Relaxed structures: La2Cu2O5

Films of La2Cu2O5 with (100) faces were cut to different thicknesses. Each has the bulk's composition, and bare surfaces. Indices refer to the conventional cell of the ordered crystal (C2/m). The in-plane lattice was held at the bulk's, and all atoms relaxed.

The (100) surface of La2Cu2O5 (C2/m), 6.1 Å film, relaxed in r2SCAN (VASP):
9
Lattice="4.038 0 0 0 5.0897 0 0 0 17.5526" pbc="T T F"
O 2.019 4.296 6.615
La 0 3.429 7.351
Cu 2.019 0.779 7.629
O 0 0.841 7.726
O 2.019 2.288 8.776
O 0 3.734 9.826
Cu 2.019 3.797 9.923
La 0 1.147 10.201
O 2.019 0.28 10.938

The (100) surface of La2Cu2O5 (C2/m), 6.1 Å film, relaxed in PBEsol (Quantum ESPRESSO):
9
Lattice="4.0151 0 0 0 5.0416 0 0 0 17.5526" pbc="T T F"
O 2.008 4.251 6.608
La 0 3.39 7.364
Cu 2.008 0.753 7.646
O 0 0.834 7.736
O 2.008 2.266 8.776
O 0 3.699 9.817
Cu 2.008 3.779 9.906
La 0 1.142 10.189
O 2.008 0.281 10.944

The (100) surface of La2Cu2O5 (C2/m), 12.2 Å film, relaxed in r2SCAN (VASP):
18
Lattice="4.038 0 0 0 5.0897 0 0 0 23.665" pbc="T T F"
O 2.019 4.278 6.612
La 0 3.429 7.33
Cu 2.019 0.786 7.59
O 0 0.875 7.628
O 2.019 2.221 8.838
O 0 3.77 9.765
Cu 2.019 3.78 9.911
La 0 1.19 10.225
O 2.019 0.165 11.065
O 0 1.609 12.6
La 2.019 0.583 13.44
Cu 0 3.084 13.754
O 2.019 3.093 13.9
O 0 4.643 14.827
O 2.019 0.899 16.037
Cu 0 0.988 16.075
La 2.019 3.435 16.335
O 0 2.585 17.053

The (100) surface of La2Cu2O5 (C2/m), 12.2 Å film, relaxed in PBEsol (Quantum ESPRESSO):
18
Lattice="4.0151 0 0 0 5.0416 0 0 0 23.665" pbc="T T F"
O 2.008 4.225 6.62
La 0 3.38 7.357
Cu 2.008 0.753 7.621
O 0 0.855 7.655
O 2.008 2.186 8.855
O 0 3.723 9.771
Cu 2.008 3.748 9.907
La 0 1.17 10.231
O 2.008 0.155 11.079
O 0 1.602 12.586
La 2.008 0.586 13.434
Cu 0 3.05 13.758
O 2.008 3.076 13.894
O 0 4.612 14.81
O 2.008 0.902 16.01
Cu 0 1.004 16.044
La 2.008 3.419 16.308
O 0 2.574 17.045

The (100) surface of La2Cu2O5 (C2/m), 18.3 Å film, relaxed in r2SCAN (VASP):
27
Lattice="4.038 0 0 0 5.0897 0 0 0 29.7774" pbc="T T F"
O 2.019 4.283 6.584
La 0 3.431 7.304
Cu 2.019 0.787 7.565
O 0 0.875 7.603
O 2.019 2.23 8.802
O 0 3.772 9.742
Cu 2.019 3.783 9.883
La 0 1.194 10.2
O 2.019 0.177 11.025
O 0 1.577 12.594
La 2.019 0.58 13.422
Cu 0 3.081 13.717
O 2.019 3.116 13.811
O 0 4.576 14.889
O 2.019 0.946 15.966
Cu 0 0.98 16.061
La 2.019 3.481 16.355
O 0 2.484 17.184
O 2.019 3.885 18.752
La 0 2.867 19.578
Cu 2.019 0.278 19.894
O 0 0.29 20.036
O 2.019 1.832 20.976
O 0 3.187 22.175
Cu 2.019 3.275 22.212
La 0 0.63 22.473
O 2.019 4.868 23.194

The (100) surface of La2Cu2O5 (C2/m), 18.3 Å film, relaxed in PBEsol (Quantum ESPRESSO):
27
Lattice="4.0151 0 0 0 5.0416 0 0 0 29.7774" pbc="T T F"
O 2.008 4.205 6.622
La 0 3.358 7.358
Cu 2.008 0.731 7.624
O 0 0.832 7.655
O 2.008 2.17 8.851
O 0 3.701 9.774
Cu 2.008 3.728 9.907
La 0 1.15 10.231
O 2.008 0.142 11.067
O 0 1.559 12.596
La 2.008 0.57 13.436
Cu 0 3.037 13.734
O 2.008 3.085 13.822
O 0 4.532 14.889
O 2.008 0.938 15.956
Cu 0 0.986 16.043
La 2.008 3.453 16.341
O 0 2.464 17.181
O 2.008 3.881 18.71
La 0 2.873 19.547
Cu 2.008 0.295 19.87
O 0 0.322 20.004
O 2.008 1.853 20.926
O 0 3.19 22.122
Cu 2.008 3.292 22.153
La 0 0.665 22.419
O 2.008 4.859 23.155
